Relaxed structures: FeSn2

In FeSn2, every Sn atom was replaced by Al, Ge, In or Sb. Each began in the structure of FeSn2, and the atoms and the lattice relaxed within its symmetry.

FeAl2 (Pmmm), spin-polarized, relaxed in PBE (VASP):
{"group": "Pmmm", "cell": {"a": 2.624, "b": 4.186, "c": 4.197}, "sites": [["Al", "1c", 0, 0, 0.5], ["Al", "1e", 0, 0.5, 0], ["Fe", "1b", 0.5, 0, 0]]}

FeGe2 (Fmmm), spin-polarized, relaxed in PBE (VASP):
{"group": "Fmmm", "cell": {"a": 4.936, "b": 8.36, "c": 8.368}, "sites": [["Fe", "8f", 0.25, 0.25, 0.25], ["Ge", "8h", 0, 0.1564, 0], ["Ge", "8i", 0, 0, 0.3442]]}

FeSb2 (Fmmm), spin-polarized, not the ground state, relaxed in PBE (VASP):
{"group": "Fmmm", "cell": {"a": 5.54, "b": 9.359, "c": 9.414}, "sites": [["Fe", "8f", 0.25, 0.25, 0.25], ["Sb", "8h", 0, 0.1624, 0.5], ["Sb", "8i", 0, 0, 0.1627]]}

FeIn2 (Fmmm), held on the lattice of FeSn2, spin-polarized, relaxed in PBE (VASP):
{"group": "Fmmm", "cell": {"a": 5.331, "b": 9.269, "c": 9.29}, "sites": [["Fe", "8f", 0.25, 0.25, 0.25], ["In", "8h", 0, 0.1757, 0.5], ["In", "8i", 0, 0, 0.1763]]}
